Hexagonal InAgZn from first principles

This crystal was modelled from MgAgZn (P-6m2) by replacing Mg by In.

Structure relaxed by r2SCAN in our DFT code. Relaxed separately: PBEsol (our DFT code), the machine-learned potential PET-MAD-S 1.6 and LAK (VASP).

Computing times, on virtual CPUs of a shared AMD EPYC server
Method | k-points | One run
r2SCAN (our DFT code) | 10×10×13 | 32 s on 1 CPU
PBEsol (our DFT code) | 10×10×13 | 24 s on 1 CPU
LAK (VASP) | 10×10×13 | not given
HSE06 (our DFT code) | 8×8×11 | 42 s on 4 CPUs
PET-MAD-S 1.6 | n/a | under 1 s on 1 CPU
One run is the wall time to compute the 3-atom cell from scratch, at fixed geometry with those k-points, plus any analysis of its bands, orbitals and charges, which differs between methods.

A machine-learned potential finds that this structure, once disturbed, distorts and gains at least 48 meV per atom. The Fermi velocity is from interpolated bands, which at times puts it 10 to 20% too low. The density of states is a broadened average over interpolated bands, and can be 20% or more from the value at the Fermi level itself.

Property | Method and value
Formation energy (eV/atom) | r2SCAN gives 0.095, PBEsol gives 0.079, PET-MAD-S 1.6 gives 0.076, LAK gives 0.118
Volume per atom (Å³) | r2SCAN gives 19.34, PBEsol gives 18.76, PET-MAD-S 1.6 gives 18.83, LAK gives 21.19
Density of states at E_F (states/eV per atom) | r2SCAN gives 0.28, PBEsol gives 0.28, LAK gives 0.28
Highest phonon at Γ (cm⁻¹) | r2SCAN gives 169, PBEsol gives 173, PET-MAD-S 1.6 gives 165
Mean Fermi velocity (10⁵ m/s) | r2SCAN gives 12.0, PBEsol gives 11.7, LAK gives 11.7

It has no band gap in r2SCAN. It has none in HSE06 either.

At 0 K, r2SCAN finds no imaginary vibration at the zone centre, though PBEsol finds almost no stiffness against one strain. In r2SCAN it is unstable against its elements.

{"space_group": "P-6m2 (No. 187)", "abc_angstrom": [4.527, 4.527, 3.268], "angles": [90, 90, 120], "sites": [["In", "1a", 0, 0, 0], ["Zn", "1f", 0.6667, 0.3333, 0.5], ["Ag", "1d", 0.3333, 0.6667, 0.5]]}